Relaxed structures: MgHf2Zr

In MgHf2Zr, one Mg atom in 9 was replaced by Ca, Zn or In. All runs used one cell of 36 atoms, in which the atoms and the lattice relaxed.

MgHf2Zr (P4mm), relaxed in PBEsol (doubtful: the k-mesh, or the interpolation on it, may be too coarse):
{"group": "P4mm", "cell": {"a": 3.075, "c": 9.289}, "sites": [["Hf", "1a", 0, 0, 0.5059], ["Hf", "1b", 0.5, 0.5, 0.7368], ["Mg", "1a", 0, 0, 0.9997], ["Zr", "1b", 0.5, 0.5, 0.2661]]}

MgHf2Zr (P4mm), relaxed in HSE06 (doubtful: the k-mesh, or the interpolation on it, may be too coarse):
{"group": "P4mm", "cell": {"a": 3.123, "c": 9.426}, "sites": [["Hf", "1a", 0, 0, 0.5063], ["Hf", "1b", 0.5, 0.5, 0.7366], ["Mg", "1a", 0, 0, 0.0003], ["Zr", "1b", 0.5, 0.5, 0.2653]]}

MgHf2Zr (P4mm), relaxed in HSE12 (doubtful: the k-mesh, or the interpolation on it, may be too coarse):
{"group": "P4mm", "cell": {"a": 3.119, "c": 9.517}, "sites": [["Hf", "1a", 0, 0, 0.5062], ["Hf", "1b", 0.5, 0.5, 0.7354], ["Mg", "1a", 0, 0, 0.0006], ["Zr", "1b", 0.5, 0.5, 0.2662]]}

Ca substituting for Mg in MgHf2Zr (P4mm), 1 in 9, relaxed in r2SCAN (doubtful: the reference from which the result counts may be unsound):
{"group": "P4mm", "cell": {"a": 9.348, "c": 9.508}, "sites": [["Ca", "1a", 0, 0, 0.9987], ["Hf", "1a", 0, 0, 0.493], ["Hf", "1b", 0.5, 0.5, 0.2616], ["Hf", "4d", 0.1678, 0.1678, 0.2693], ["Hf", "4d", 0.3349, 0.3349, 0.4932], ["Hf", "4e", 0, 0.3338, 0.4938], ["Hf", "4f", 0.1667, 0.5, 0.265], ["Mg", "4d", 0.3316, 0.3316, 0.0011], ["Mg", "4e", 0, 0.3423, 0.0012], ["Zr", "1b", 0.5, 0.5, 0.7352], ["Zr", "4d", 0.168, 0.168, 0.7274], ["Zr", "4f", 0.1667, 0.5, 0.7328]]}

Ca substituting for Mg in MgHf2Zr (P4mm), 1 in 9, relaxed in PBEsol (doubtful: the k-mesh, or the interpolation on it, may be too coarse):
{"group": "P4mm", "cell": {"a": 9.254, "c": 9.382}, "sites": [["Ca", "1a", 0, 0, 0.9987], ["Hf", "1a", 0, 0, 0.4938], ["Hf", "1b", 0.5, 0.5, 0.2617], ["Hf", "4d", 0.1677, 0.1677, 0.2694], ["Hf", "4d", 0.3349, 0.3349, 0.4939], ["Hf", "4e", 0, 0.3341, 0.4944], ["Hf", "4f", 0.1667, 0.5, 0.2649], ["Mg", "4d", 0.3316, 0.3316, 0.0006], ["Mg", "4e", 0, 0.3415, 0.0006], ["Zr", "1b", 0.5, 0.5, 0.735], ["Zr", "4d", 0.1679, 0.1679, 0.7271], ["Zr", "4f", 0.1667, 0.5, 0.7327]]}

Ca substituting for Mg in MgHf2Zr (P4mm), 1 in 9, relaxed in HSE06 (doubtful: the k-mesh, or the interpolation on it, may be too coarse):
{"group": "P4mm", "cell": {"a": 9.384, "c": 9.573}, "sites": [["Ca", "1a", 0, 0, 0.9985], ["Hf", "1a", 0, 0, 0.4933], ["Hf", "1b", 0.5, 0.5, 0.2618], ["Hf", "4d", 0.1681, 0.1681, 0.2704], ["Hf", "4d", 0.3347, 0.3347, 0.4938], ["Hf", "4e", 0, 0.3335, 0.4943], ["Hf", "4f", 0.1668, 0.5, 0.2661], ["Mg", "4d", 0.3315, 0.3315, 0.9998], ["Mg", "4e", 0, 0.3426, 0.9999], ["Zr", "1b", 0.5, 0.5, 0.7352], ["Zr", "4d", 0.1679, 0.1679, 0.7271], ["Zr", "4f", 0.1665, 0.5, 0.7324]]}

Ca substituting for Mg in MgHf2Zr (P4mm), 1 in 9, relaxed in HSE12 (doubtful: the k-mesh, or the interpolation on it, may be too coarse):
{"group": "P4mm", "cell": {"a": 9.384, "c": 9.63}, "sites": [["Ca", "1a", 0, 0, 0.9988], ["Hf", "1a", 0, 0, 0.4931], ["Hf", "1b", 0.5, 0.5, 0.2633], ["Hf", "4d", 0.1682, 0.1682, 0.2709], ["Hf", "4d", 0.3346, 0.3346, 0.4938], ["Hf", "4e", 0, 0.3333, 0.4943], ["Hf", "4f", 0.167, 0.5, 0.2665], ["Mg", "4d", 0.3318, 0.3318, 0.9994], ["Mg", "4e", 0, 0.3428, 0.9996], ["Zr", "1b", 0.5, 0.5, 0.7336], ["Zr", "4d", 0.1679, 0.1679, 0.7269], ["Zr", "4f", 0.1669, 0.5, 0.7322]]}

Zn substituting for Mg in MgHf2Zr (P4mm), 1 in 9, relaxed in r2SCAN (doubtful: the reference from which the result counts may be unsound):
{"group": "P4mm", "cell": {"a": 9.39, "c": 9.103}, "sites": [["Hf", "1a", 0, 0, 0.4933], ["Hf", "1b", 0.5, 0.5, 0.2595], ["Hf", "4d", 0.1655, 0.1655, 0.2532], ["Hf", "4d", 0.3324, 0.3324, 0.4932], ["Hf", "4e", 0, 0.3325, 0.493], ["Hf", "4f", 0.1663, 0.5, 0.257], ["Mg", "4d", 0.3344, 0.3344, 0.0004], ["Mg", "4e", 0, 0.3295, 0.0004], ["Zn", "1a", 0, 0, 0.0023], ["Zr", "1b", 0.5, 0.5, 0.7383], ["Zr", "4d", 0.165, 0.165, 0.7447], ["Zr", "4f", 0.1664, 0.5, 0.7405]]}

Zn substituting for Mg in MgHf2Zr (P4mm), 1 in 9, relaxed in PBEsol (doubtful: the k-mesh, or the interpolation on it, may be too coarse):
{"group": "P4mm", "cell": {"a": 9.277, "c": 9.04}, "sites": [["Hf", "1a", 0, 0, 0.4941], ["Hf", "1b", 0.5, 0.5, 0.261], ["Hf", "4d", 0.1656, 0.1656, 0.2546], ["Hf", "4d", 0.3323, 0.3323, 0.4941], ["Hf", "4e", 0, 0.3323, 0.4939], ["Hf", "4f", 0.1664, 0.5, 0.2586], ["Mg", "4d", 0.3344, 0.3344, 0.9999], ["Mg", "4e", 0, 0.3288, 0.9999], ["Zn", "1a", 0, 0, 0.0018], ["Zr", "1b", 0.5, 0.5, 0.7365], ["Zr", "4d", 0.1651, 0.1651, 0.7429], ["Zr", "4f", 0.1663, 0.5, 0.7386]]}

Zn substituting for Mg in MgHf2Zr (P4mm), 1 in 9, relaxed in HSE06 (doubtful: the k-mesh, or the interpolation on it, may be too coarse):
{"group": "P4mm", "cell": {"a": 9.469, "c": 9.051}, "sites": [["Hf", "1a", 0, 0, 0.4939], ["Hf", "1b", 0.5, 0.5, 0.2593], ["Hf", "4d", 0.1653, 0.1653, 0.2525], ["Hf", "4d", 0.3327, 0.3327, 0.4938], ["Hf", "4e", 0, 0.333, 0.4937], ["Hf", "4f", 0.1662, 0.5, 0.2558], ["Mg", "4d", 0.3344, 0.3344, 0.9992], ["Mg", "4e", 0, 0.3301, 0.9992], ["Zn", "1a", 0, 0, 0.9996], ["Zr", "1b", 0.5, 0.5, 0.7392], ["Zr", "4d", 0.165, 0.165, 0.7462], ["Zr", "4f", 0.1665, 0.5, 0.7425]]}

Zn substituting for Mg in MgHf2Zr (P4mm), 1 in 9, relaxed in HSE12 (doubtful: the k-mesh, or the interpolation on it, may be too coarse):
{"group": "P4mm", "cell": {"a": 9.529, "c": 8.947}, "sites": [["Hf", "1a", 0, 0, 0.4939], ["Hf", "1b", 0.5, 0.5, 0.2581], ["Hf", "4d", 0.1647, 0.1647, 0.2501], ["Hf", "4d", 0.333, 0.333, 0.4935], ["Hf", "4e", 0, 0.3329, 0.4939], ["Hf", "4f", 0.1659, 0.5, 0.2529], ["Mg", "4d", 0.3343, 0.3343, 0.9992], ["Mg", "4e", 0, 0.3313, 0.9991], ["Zn", "1a", 0, 0, 0.9992], ["Zr", "1b", 0.5, 0.5, 0.7396], ["Zr", "4d", 0.1645, 0.1645, 0.7487], ["Zr", "4f", 0.1668, 0.5, 0.7457]]}

In substituting for Mg in MgHf2Zr (P4mm), 1 in 9, relaxed in r2SCAN (doubtful: the reference from which the result counts may be unsound):
{"group": "P4mm", "cell": {"a": 9.393, "c": 9.189}, "sites": [["Hf", "1a", 0, 0, 0.4942], ["Hf", "1b", 0.5, 0.5, 0.2577], ["Hf", "4d", 0.1664, 0.1664, 0.2571], ["Hf", "4d", 0.3331, 0.3331, 0.4931], ["Hf", "4e", 0, 0.333, 0.4935], ["Hf", "4f", 0.1663, 0.5, 0.258], ["In", "1a", 0, 0, 0.9999], ["Mg", "4d", 0.334, 0.334, 0.0005], ["Mg", "4e", 0, 0.3324, 0.0004], ["Zr", "1b", 0.5, 0.5, 0.7399], ["Zr", "4d", 0.1663, 0.1663, 0.741], ["Zr", "4f", 0.1664, 0.5, 0.7393]]}

In substituting for Mg in MgHf2Zr (P4mm), 1 in 9, relaxed in PBEsol (doubtful: the k-mesh, or the interpolation on it, may be too coarse):
{"group": "P4mm", "cell": {"a": 9.225, "c": 9.259}, "sites": [["Hf", "1a", 0, 0, 0.4945], ["Hf", "1b", 0.5, 0.5, 0.2635], ["Hf", "4d", 0.1667, 0.1667, 0.2602], ["Hf", "4d", 0.3331, 0.3331, 0.4942], ["Hf", "4e", 0, 0.333, 0.4941], ["Hf", "4f", 0.1667, 0.5, 0.2624], ["In", "1a", 0, 0, 0.9996], ["Mg", "4d", 0.3342, 0.3342, 0.0001], ["Mg", "4e", 0, 0.3322, 0.0001], ["Zr", "1b", 0.5, 0.5, 0.7337], ["Zr", "4d", 0.1665, 0.1665, 0.7374], ["Zr", "4f", 0.1668, 0.5, 0.7345]]}

In substituting for Mg in MgHf2Zr (P4mm), 1 in 9, relaxed in HSE06 (doubtful: the k-mesh, or the interpolation on it, may be too coarse):
{"group": "P4mm", "cell": {"a": 9.442, "c": 9.171}, "sites": [["Hf", "1a", 0, 0, 0.495], ["Hf", "1b", 0.5, 0.5, 0.2563], ["Hf", "4d", 0.1662, 0.1662, 0.257], ["Hf", "4d", 0.3329, 0.3329, 0.4936], ["Hf", "4e", 0, 0.3329, 0.4942], ["Hf", "4f", 0.166, 0.5, 0.2574], ["In", "1a", 0, 0, 0.9989], ["Mg", "4d", 0.3337, 0.3337, 0.9992], ["Mg", "4e", 0, 0.332, 0.9991], ["Zr", "1b", 0.5, 0.5, 0.7422], ["Zr", "4d", 0.1659, 0.1659, 0.7416], ["Zr", "4f", 0.1662, 0.5, 0.7407]]}

In substituting for Mg in MgHf2Zr (P4mm), 1 in 9, relaxed in HSE12 (doubtful: the k-mesh, or the interpolation on it, may be too coarse):
{"group": "P4mm", "cell": {"a": 9.459, "c": 9.16}, "sites": [["Hf", "1a", 0, 0, 0.4948], ["Hf", "1b", 0.5, 0.5, 0.2561], ["Hf", "4d", 0.1659, 0.1659, 0.2566], ["Hf", "4d", 0.3328, 0.3328, 0.4934], ["Hf", "4e", 0, 0.3329, 0.4942], ["Hf", "4f", 0.1658, 0.5, 0.2565], ["In", "1a", 0, 0, 0.9987], ["Mg", "4d", 0.3337, 0.3337, 0.9992], ["Mg", "4e", 0, 0.3319, 0.999], ["Zr", "1b", 0.5, 0.5, 0.7426], ["Zr", "4d", 0.1658, 0.1658, 0.742], ["Zr", "4f", 0.1662, 0.5, 0.7419]]}
